Relaxed structures: FeCo3B4

A uniaxial stress strained FeCo3B4 along [010]. Positive strain is tensile. Indices refer to the conventional cell of the ordered crystal (Pm). The atoms and the rest of the lattice relaxed, so that the only stress is the imposed one.

FeCo3B4 (Pm), spin-polarized, relaxed in PBEsol:
{"group": "Pm", "cell": {"a": 3.899, "b": 3.026, "c": 5.127, "beta": 90.24}, "sites": [["B", "1a", 0.1217, 0, 0.5366], ["B", "1a", 0.3774, 0, 0.032], ["B", "1b", 0.6277, 0.5, 0.9651], ["B", "1b", 0.8739, 0.5, 0.4663], ["Co", "1a", 0.6266, 0, 0.6767], ["Co", "1a", 0.8741, 0, 0.1787], ["Co", "1b", 0.128, 0.5, 0.8236], ["Fe", "1b", 0.3706, 0.5, 0.321]]}

FeCo3B4 (Pm), -0.75% uniaxial strain along [010], spin-polarized, relaxed in PBEsol:
{"group": "Pm", "cell": {"a": 3.908, "b": 3.004, "c": 5.143, "beta": 90.23}, "sites": [["B", "1a", 0.1216, 0, 0.5366], ["B", "1a", 0.3775, 0, 0.0318], ["B", "1b", 0.6276, 0.5, 0.965], ["B", "1b", 0.8742, 0.5, 0.4665], ["Co", "1a", 0.6266, 0, 0.6766], ["Co", "1a", 0.874, 0, 0.1786], ["Co", "1b", 0.1278, 0.5, 0.8237], ["Fe", "1b", 0.3708, 0.5, 0.3211]]}

FeCo3B4 (Pm), -1.5% uniaxial strain along [010], spin-polarized, relaxed in PBEsol:
{"group": "Pm", "cell": {"a": 3.916, "b": 2.981, "c": 5.16, "beta": 90.23}, "sites": [["B", "1a", 0.1215, 0, 0.5367], ["B", "1a", 0.3775, 0, 0.0317], ["B", "1b", 0.6275, 0.5, 0.965], ["B", "1b", 0.8743, 0.5, 0.4667], ["Co", "1a", 0.6264, 0, 0.6765], ["Co", "1a", 0.874, 0, 0.1786], ["Co", "1b", 0.1276, 0.5, 0.8238], ["Fe", "1b", 0.371, 0.5, 0.3211]]}

FeCo3B4 (Pm), -2.25% uniaxial strain along [010], spin-polarized, relaxed in PBEsol:
{"group": "Pm", "cell": {"a": 3.924, "b": 2.958, "c": 5.178, "beta": 90.22}, "sites": [["B", "1a", 0.1216, 0, 0.5367], ["B", "1a", 0.3775, 0, 0.0316], ["B", "1b", 0.6275, 0.5, 0.9649], ["B", "1b", 0.8745, 0.5, 0.4668], ["Co", "1a", 0.6263, 0, 0.6764], ["Co", "1a", 0.874, 0, 0.1787], ["Co", "1b", 0.1274, 0.5, 0.8238], ["Fe", "1b", 0.3712, 0.5, 0.3211]]}

FeCo3B4 (Pm), -2.25% uniaxial strain along [010], other dimensions held, spin-polarized, relaxed in PBEsol:
{"group": "Pm", "cell": {"a": 3.899, "b": 2.958, "c": 5.127, "beta": 90.24}, "sites": [["B", "1a", 0.1221, 0, 0.5368], ["B", "1a", 0.377, 0, 0.0319], ["B", "1b", 0.6279, 0.5, 0.9648], ["B", "1b", 0.874, 0.5, 0.4665], ["Co", "1a", 0.6265, 0, 0.6764], ["Co", "1a", 0.8739, 0, 0.1784], ["Co", "1b", 0.1276, 0.5, 0.8239], ["Fe", "1b", 0.371, 0.5, 0.3213]]}
